Relaxed structures: HfZr2TiO8

One point defect at a time was put into HfZr2TiO8: Zr vacancy (4-fold site); Cu interstitial. The perfect cell has 24 atoms. Its lattice was held, and the atoms relaxed.

HfZr2TiO8 (I-4), relaxed in PBE (Quantum ESPRESSO):
{"group": "I-4", "cell": {"a": 5.064, "c": 10.539}, "sites": [["Hf", "2d", 0, 0.5, 0.75], ["O", "8g", 0.2067, 0.7927, 0.3416], ["O", "8g", 0.2194, 0.2262, 0.9091], ["Ti", "2a", 0, 0, 0], ["Zr", "2b", 0, 0, 0.5], ["Zr", "2c", 0, 0.5, 0.25]]}

A neutral Zr vacancy (4-fold site) in HfZr2TiO8 (I-4), 24-atom cell, spin-polarized, relaxed in PBE (Quantum ESPRESSO):
23
Lattice="-2.5319 -2.5319 -5.2696 -2.5319 -2.5319 5.2696 -5.0638 5.0638 0" pbc="T T T"
O -6.362 1.091 -3.899
O -4.148 -0.962 -3.482
Zr -5.064 -2.532 -2.577
O -6.608 -1.528 -1.706
O -8.583 1.528 -1.706
O -1.72 -1.281 -1.449
O -3.344 1.281 -1.449
O -6.273 1.046 -1.114
O -4.14 -1.24 -0.774
Zr -7.618 -2.458 0.019
Zr -7.573 2.458 0.019
Ti -5.196 0.199 0.056
Ti -4.931 4.864 0.056
O -4.093 -3.82 0.889
O -6.035 -1.244 0.889
O -1.221 -1.078 0.979
O -3.843 1.078 0.979
O -6.297 1.441 1.37
O -3.448 -1.57 1.787
Hf -5.064 -2.532 2.465
Hf -5.064 2.532 2.634
O -6.387 1.486 4.156
O -3.456 -1.292 4.495

A neutral Cu interstitial in HfZr2TiO8 (I-4), 24-atom cell, spin-polarized, relaxed in PBE (Quantum ESPRESSO):
25
Lattice="-2.5319 -2.5319 -5.2696 -2.5319 -2.5319 5.2696 -5.0638 5.0638 0" pbc="T T T"
O -6.171 1.206 -3.723
O -4.095 -1.125 -3.505
Zr -5.064 2.532 -2.553
Zr -5.064 -2.532 -2.37
O -1.531 -1.415 -1.694
O -3.532 1.415 -1.694
O -6.557 -1.336 -1.624
O -8.635 1.336 -1.624
O -6.149 1.229 -1.088
O -4.001 -1.27 -0.811
Zr -7.628 -2.413 -0.024
Ti -9.999 -0.031 0.011
Ti -5.192 0.031 0.011
Zr -7.563 2.413 -0.024
Cu -2.532 0 0.073
O -4.018 1.286 0.905
O -6.11 3.778 0.905
O -3.963 -3.803 0.992
O -6.165 -1.261 0.992
O -6.489 1.326 1.546
O -3.501 -1.407 1.765
Hf -5.064 -2.532 2.45
Hf -5.064 2.532 2.457
O -6.511 1.303 4.182
O -3.595 -1.262 4.458
